Relaxed structures: In3Al2N4As

Biaxial strain was applied to In3Al2N4As in the (001) plane. Positive strain is tensile. Indices refer to the conventional cell of the ordered crystal (Imm2). The atoms and the rest of the lattice relaxed, so that the only stress is the imposed one.

In3Al2N4As (Imm2), relaxed in GAM (VASP):
{"group": "Imm2", "cell": {"a": 3.462, "b": 3.626, "c": 25.74}, "sites": [["Al", "2a", 0, 0, 0.6223], ["Al", "2a", 0, 0, 0.7977], ["As", "2b", 0, 0.5, 0.5611], ["In", "2a", 0, 0, 0.2107], ["In", "2a", 0, 0, 0.3833], ["In", "2a", 0, 0, 0.9843], ["N", "2b", 0, 0.5, 0.1592], ["N", "2b", 0, 0.5, 0.3331], ["N", "2b", 0, 0.5, 0.7627], ["N", "2b", 0, 0.5, 0.9356]]}

In3Al2N4As (Imm2), -0.8% biaxial strain in the (001) plane, relaxed in r2SCAN (VASP):
{"group": "Imm2", "cell": {"a": 3.398, "b": 3.551, "c": 25.392}, "sites": [["Al", "2b", 0, 0.5, 0.6221], ["Al", "2b", 0, 0.5, 0.7976], ["As", "2a", 0, 0, 0.5604], ["In", "2b", 0, 0.5, 0.2106], ["In", "2b", 0, 0.5, 0.3834], ["In", "2b", 0, 0.5, 0.9844], ["N", "2a", 0, 0, 0.1594], ["N", "2a", 0, 0, 0.3335], ["N", "2a", 0, 0, 0.7627], ["N", "2a", 0, 0, 0.9358]]}

In3Al2N4As (Imm2), -0.8% biaxial strain in the (001) plane, relaxed in PBEsol (VASP):
{"group": "Imm2", "cell": {"a": 3.387, "b": 3.547, "c": 25.409}, "sites": [["Al", "2a", 0, 0, 0.6227], ["Al", "2a", 0, 0, 0.7975], ["As", "2b", 0, 0.5, 0.5603], ["In", "2a", 0, 0, 0.2108], ["In", "2a", 0, 0, 0.3832], ["In", "2a", 0, 0, 0.9836], ["N", "2b", 0, 0.5, 0.1599], ["N", "2b", 0, 0.5, 0.3337], ["N", "2b", 0, 0.5, 0.7628], ["N", "2b", 0, 0.5, 0.9355]]}

In3Al2N4As (Imm2), -0.8% biaxial strain in the (001) plane, relaxed in GAM (VASP):
{"group": "Imm2", "cell": {"a": 3.434, "b": 3.597, "c": 25.982}, "sites": [["Al", "2a", 0, 0, 0.6222], ["Al", "2a", 0, 0, 0.7977], ["As", "2b", 0, 0.5, 0.5611], ["In", "2a", 0, 0, 0.2105], ["In", "2a", 0, 0, 0.3836], ["In", "2a", 0, 0, 0.9843], ["N", "2b", 0, 0.5, 0.159], ["N", "2b", 0, 0.5, 0.3333], ["N", "2b", 0, 0.5, 0.7625], ["N", "2b", 0, 0.5, 0.9358]]}

In3Al2N4As (Imm2), +0.8% biaxial strain in the (001) plane, relaxed in r2SCAN (VASP):
{"group": "Imm2", "cell": {"a": 3.452, "b": 3.608, "c": 24.885}, "sites": [["Al", "2b", 0, 0.5, 0.6228], ["Al", "2b", 0, 0.5, 0.7976], ["As", "2a", 0, 0, 0.5607], ["In", "2b", 0, 0.5, 0.2112], ["In", "2b", 0, 0.5, 0.3827], ["In", "2b", 0, 0.5, 0.9839], ["N", "2a", 0, 0, 0.16], ["N", "2a", 0, 0, 0.3328], ["N", "2a", 0, 0, 0.7633], ["N", "2a", 0, 0, 0.9351]]}

In3Al2N4As (Imm2), +0.8% biaxial strain in the (001) plane, relaxed in PBEsol (VASP):
{"group": "Imm2", "cell": {"a": 3.442, "b": 3.604, "c": 24.862}, "sites": [["Al", "2b", 0, 0.5, 0.6232], ["Al", "2b", 0, 0.5, 0.7975], ["As", "2a", 0, 0, 0.5604], ["In", "2b", 0, 0.5, 0.2113], ["In", "2b", 0, 0.5, 0.3826], ["In", "2b", 0, 0.5, 0.9833], ["N", "2a", 0, 0, 0.1604], ["N", "2a", 0, 0, 0.3331], ["N", "2a", 0, 0, 0.7633], ["N", "2a", 0, 0, 0.9349]]}

In3Al2N4As (Imm2), +0.8% biaxial strain in the (001) plane, relaxed in GAM (VASP):
{"group": "Imm2", "cell": {"a": 3.489, "b": 3.655, "c": 25.512}, "sites": [["Al", "2b", 0, 0.5, 0.6224], ["Al", "2b", 0, 0.5, 0.7977], ["As", "2a", 0, 0, 0.5611], ["In", "2b", 0, 0.5, 0.2109], ["In", "2b", 0, 0.5, 0.3831], ["In", "2b", 0, 0.5, 0.9842], ["N", "2a", 0, 0, 0.1594], ["N", "2a", 0, 0, 0.3329], ["N", "2a", 0, 0, 0.7629], ["N", "2a", 0, 0, 0.9354]]}

In3Al2N4As (Imm2), +1.6% biaxial strain in the (001) plane, relaxed in r2SCAN (VASP):
{"group": "Imm2", "cell": {"a": 3.48, "b": 3.637, "c": 24.621}, "sites": [["Al", "2b", 0, 0.5, 0.6231], ["Al", "2b", 0, 0.5, 0.7976], ["As", "2a", 0, 0, 0.5608], ["In", "2b", 0, 0.5, 0.2115], ["In", "2b", 0, 0.5, 0.3823], ["In", "2b", 0, 0.5, 0.9836], ["N", "2a", 0, 0, 0.1603], ["N", "2a", 0, 0, 0.3325], ["N", "2a", 0, 0, 0.7636], ["N", "2a", 0, 0, 0.9348]]}

In3Al2N4As (Imm2), +1.6% biaxial strain in the (001) plane, relaxed in PBEsol (VASP):
{"group": "Imm2", "cell": {"a": 3.469, "b": 3.633, "c": 24.591}, "sites": [["Al", "2b", 0, 0.5, 0.6236], ["Al", "2b", 0, 0.5, 0.7975], ["As", "2a", 0, 0, 0.5606], ["In", "2b", 0, 0.5, 0.2116], ["In", "2b", 0, 0.5, 0.3822], ["In", "2b", 0, 0.5, 0.983], ["N", "2a", 0, 0, 0.1607], ["N", "2a", 0, 0, 0.3327], ["N", "2a", 0, 0, 0.7636], ["N", "2a", 0, 0, 0.9346]]}

In3Al2N4As (Imm2), +1.6% biaxial strain in the (001) plane, relaxed in GAM (VASP):
{"group": "Imm2", "cell": {"a": 3.517, "b": 3.684, "c": 25.286}, "sites": [["Al", "2a", 0, 0, 0.6227], ["Al", "2a", 0, 0, 0.7977], ["As", "2b", 0, 0.5, 0.5612], ["In", "2a", 0, 0, 0.2112], ["In", "2a", 0, 0, 0.3828], ["In", "2a", 0, 0, 0.984], ["N", "2b", 0, 0.5, 0.1596], ["N", "2b", 0, 0.5, 0.3326], ["N", "2b", 0, 0.5, 0.7631], ["N", "2b", 0, 0.5, 0.9351]]}

In3Al2N4As (Imm2), +1.6% biaxial strain in the (001) plane, other dimensions held, relaxed in r2SCAN (VASP):
{"group": "Imm2", "cell": {"a": 3.48, "b": 3.637, "c": 25.141}, "sites": [["Al", "2b", 0, 0.5, 0.6228], ["Al", "2b", 0, 0.5, 0.7977], ["As", "2a", 0, 0, 0.5606], ["In", "2b", 0, 0.5, 0.2113], ["In", "2b", 0, 0.5, 0.3828], ["In", "2b", 0, 0.5, 0.9838], ["N", "2a", 0, 0, 0.16], ["N", "2a", 0, 0, 0.3329], ["N", "2a", 0, 0, 0.7631], ["N", "2a", 0, 0, 0.935]]}

In3Al2N4As (Imm2), +1.6% biaxial strain in the (001) plane, other dimensions held, relaxed in PBEsol (VASP):
{"group": "Imm2", "cell": {"a": 3.469, "b": 3.633, "c": 25.137}, "sites": [["Al", "2b", 0, 0.5, 0.6232], ["Al", "2b", 0, 0.5, 0.7976], ["As", "2a", 0, 0, 0.5604], ["In", "2b", 0, 0.5, 0.2113], ["In", "2b", 0, 0.5, 0.3827], ["In", "2b", 0, 0.5, 0.9832], ["N", "2a", 0, 0, 0.1604], ["N", "2a", 0, 0, 0.3332], ["N", "2a", 0, 0, 0.7631], ["N", "2a", 0, 0, 0.9349]]}

In3Al2N4As (Imm2), +1.6% biaxial strain in the (001) plane, other dimensions held, relaxed in GAM (VASP):
{"group": "Imm2", "cell": {"a": 3.517, "b": 3.684, "c": 25.745}, "sites": [["Al", "2a", 0, 0, 0.6224], ["Al", "2a", 0, 0, 0.7978], ["As", "2b", 0, 0.5, 0.5611], ["In", "2a", 0, 0, 0.211], ["In", "2a", 0, 0, 0.3832], ["In", "2a", 0, 0, 0.9841], ["N", "2b", 0, 0.5, 0.1594], ["N", "2b", 0, 0.5, 0.3329], ["N", "2b", 0, 0.5, 0.7628], ["N", "2b", 0, 0.5, 0.9353]]}
